Monoclinic SnGe2S3 from first principles

SnGe2S3 was modelled from SnGe2Te3 (Cm; itself made from GeTe by substitution) by replacing Te by S.

How was it computed?
VASP relaxed the cell in PBE, with PBE PAW potentials (S, Ge_d, Sn_d), a 500 eV cutoff, Gaussian smearing of 0.02 eV. That geometry also served for the hybrid PBE0@PBE (GPAW) and r2SCAN (VASP).

Computing times, on virtual CPUs of a shared server
Method | k-points | One run
PBE (VASP) | 7×7×7 | not given
r2SCAN (VASP) | 7×7×7 | not given
PBE0@PBE (GPAW) | 4×4×4 | 12 min on 2 CPUs
One run is the wall time to compute the 6-atom cell from scratch, at fixed geometry with those k-points, plus any analysis of its bands, orbitals and charges, which differs between methods.

An atom moved by 0.8 Å as the cell relaxed, so its bonds may not be those that it was built with. The PBE0@PBE k-mesh misses a band edge, which was reached by a step of 0.18 eV along the PBE bands. The formation energy's elemental references include the S8 molecule. In PBE, the conduction edge lies off the points of symmetry and was only roughly located, which at times puts the electron mass 10% or more off.

Where are the atoms?
The crystal is monoclinic (Cm). Its primitive cell in fractional coordinates:
a, b, c = 3.781, 4.29, 9.44 Å; α, β, γ = 109.01°, 101.55°, 90°
Ge 0.3295 0.4026 0.659
Ge 0.6708 0.6177 0.3416
Sn 0.9727 0.9432 0.9455
S 0.832 0.0303 0.6639
S 0.1903 0.2643 0.3806
S 0.5257 0.3889 0.0514

What does the calculation predict?
Property | PBE | PBE0@PBE | r2SCAN
Band gap (eV) | 0.89 | 1.83 | 1.04
Formation energy (eV/atom) | −0.283 | n/a | n/a
Volume per atom (Å³) | 23.58 | n/a | n/a
Harmonic-mean electron mass (m_e) | 0.559 | n/a | 0.545

In PBE the gap is indirect; the valence edge is mainly S p and Ge s. Local-orbital PBEsol in the program SIESTA disagrees on the band gap, giving 0.23 eV. The machine-learned potential MACE-MPA-0 has no result, as it relaxes the crystal to another structure.

What is known of its stability?
The polar vibrations of monochalcogenides of Ge, Sn or Pb are sensitive to the pseudopotential, the basis and, with a narrow gap or none, the k-mesh. Under one functional, two programs can differ on them by tens of cm⁻¹, and even on whether the cell is stable, so a difference between methods needn't come from the functional. At 0 K, local-orbital PBEsol in the program SIESTA finds no imaginary vibration at the zone centre.